Crystal record: Na5Mn6O12 (P1)

The starting structure is that of Na5Ni6O12 (P-1), with Ni replaced by Mn.

VASP relaxed the atoms and the lattice in PBE+U, with PBE PAW potentials (O, Na_pv, Mn_pv), a 520 eV cutoff, Gaussian smearing of 0.05 eV, U = 3.9 eV on Mn d and 4×4×4 k-points along the computed cell's own vectors. r2SCAN was run once at that geometry, with no U, from the same starting spins. The spins are collinear and spin–orbit coupling is left out, so no moment has an orbital part. An atom's moment is the part within a sphere round it, so the atoms' moments needn't add up to the cell's. In a test, such moments on V to Ni lay typically 0.2 to 0.4 μB from measured ordered moments. In a test, a search of spin orders like the one below ended with antiparallel spins for three in four known antiferromagnets, and with parallel ones for seven in eight ferromagnets.

Computing times, on virtual CPUs of a shared server
Method | k-points | Work | Runs | Total CPU time
PBE+U (VASP) | 4×4×4 | 1 cell of 23 atoms, relaxed | 17 | 11 h
r2SCAN (VASP) | 4×4×4 | 1 cell of 23 atoms, fixed geometry | 1 | 89 min
A total includes any relaxation, mostly from another method's geometry, and further runs for band edges, spin states, other properties or references, whose cells and meshes can differ.

The PBE+U formation energy is against the pure elements, each relaxed by the same method but with no U on Mn. It includes the fitted corrections of Wang et al. (2021) that the Materials Project uses: −0.687 eV for each O and −1.668 eV for each Mn. In a test on known compounds, such values lay typically 0.05 eV per atom from measured enthalpies, and over 0.18 in one case of ten. It doesn't show whether the crystal is stable against other compounds.

The crystal is triclinic (P1). Its 23-atom cell in POSCAR format:
Na5Mn6O12
1.0
6.2927 -0.1291 0.051
2.6952 6.4804 -0.0107
1.681 2.2926 6.4735
O Na Mn
12 5 6
Direct
0.1995 0.9052 0.802
0.3828 0.2263 0.4694
0.1311 0.7742 0.5304
0.701 0.9009 0.7992
0.5394 0.5639 0.1415
0.3019 0.095 0.2004
0.922 0.1988 0.4722
0.5709 0.7988 0.5277
0.4646 0.433 0.863
0.0419 0.5641 0.131
0.8011 0.0973 0.1975
0.9536 0.4393 0.866
0.3219 0.1739 0.8286
0.4884 0.5039 0.5009
0.842 0.1853 0.8168
0.1595 0.8127 0.1856
0.6749 0.8291 0.167
0.5789 0.6668 0.8359
0.0804 0.6682 0.8314
0.2492 0.0037 0.5008
0.4169 0.3335 0.1683
0.7523 0.9957 0.4979
0.9258 0.3305 0.1663

Spin moments in μB, in the same order of atoms:
PBE+U: −0.01 0.04 −0.02 0.00 0.03 0.04 −0.10 −0.10 0.03 −0.08 −0.08 −0.01 0.00 0.00 0.00 0.00 0.00 3.87 3.86 3.22 −3.83 3.88 3.87
r2SCAN: 0.06 0.07 0.05 0.05 0.05 0.07 −0.03 −0.04 0.05 −0.05 −0.04 0.06 0.00 0.00 0.00 0.00 0.00 3.73 3.73 2.99 −3.69 3.75 3.74

Net spin moment of the 23-atom cell: PBE+U gives 15.00 μB, r2SCAN gives 15.00 μB
Formation energy: PBE+U gives −2.012 eV/atom
Volume: PBE+U gives 11.57 Å³ per atom

In PBE+U the state given has antiparallel spins that don't cancel, and a gap at the computed k-points. Its spins started with sizes of 5 μB on Mn. The crystal was first relaxed from a start with parallel spins, and two other patterns of signs were then tried at that geometry. The lower lay 6 meV per atom of Mn below the first state, so it was relaxed in its turn and is the one given. The first had parallel spins, with a net moment of 23.00 μB for this cell. So small a difference leaves the true order open. The relaxation kept the symmetry of the atoms and their starting spins. Any distortions of under 0.02 Å were then averaged out. The crystal started in the space group P-1 and ended in P1. That change may belong to this one state at 0 K, and need not be seen in a sample.